Relaxed structures: Ge2Sb2Se5

Sheets with different numbers of (0001) layers were taken from layered Ge2Sb2Se5, stacked as in the bulk. Indices refer to the conventional cell of the ordered crystal (P-3m1). Each sheet stands free in vacuum, and its atoms and in-plane lattice relaxed.

Ge2Sb2Se5 (P-3m1), relaxed in r2SCAN+rVV10 (VASP):
{"group": "P-3m1", "cell": {"a": 3.997, "c": 16.187}, "sites": [["Ge", "2d", "1/3", "2/3", 0.9002], ["Sb", "2c", 0, 0, 0.3154], ["Se", "1a", 0, 0, 0], ["Se", "2d", "1/3", "2/3", 0.1972], ["Se", "2d", "1/3", "2/3", 0.5888]]}

A sheet of Ge2Sb2Se5 (P-3m1), 1 layer, relaxed in r2SCAN+rVV10 (VASP):
9
Lattice="3.9897 0 0 -1.9949 3.4552 0 0 0 26.4151" pbc="T T F"
Se 0 2.303 6.537
Sb 0 0 8.086
Se 1.995 1.152 10.008
Ge 0 2.303 11.588
Se 0 0 13.208
Ge 1.995 1.152 14.827
Se 0 2.303 16.408
Sb 0 0 18.329
Se 1.995 1.152 19.878

A sheet of Ge2Sb2Se5 (P-3m1), 2 layers, relaxed in r2SCAN+rVV10 (VASP):
18
Lattice="3.9938 0 0 -1.9969 3.4587 0 0 0 42.5009" pbc="T T F"
Se 0 2.306 6.505
Sb 0 0 8.051
Se 1.997 1.153 9.971
Ge 0 2.306 11.547
Se 0 0 13.167
Ge 1.997 1.153 14.779
Se 0 2.306 16.358
Sb 0 0 18.27
Se 1.997 1.153 19.823
Se 0 2.306 22.678
Sb 0 0 24.231
Se 1.997 1.153 26.143
Ge 0 2.306 27.722
Se 0 0 29.334
Ge 1.997 1.153 30.954
Se 0 2.306 32.53
Sb 0 0 34.45
Se 1.997 1.153 35.996
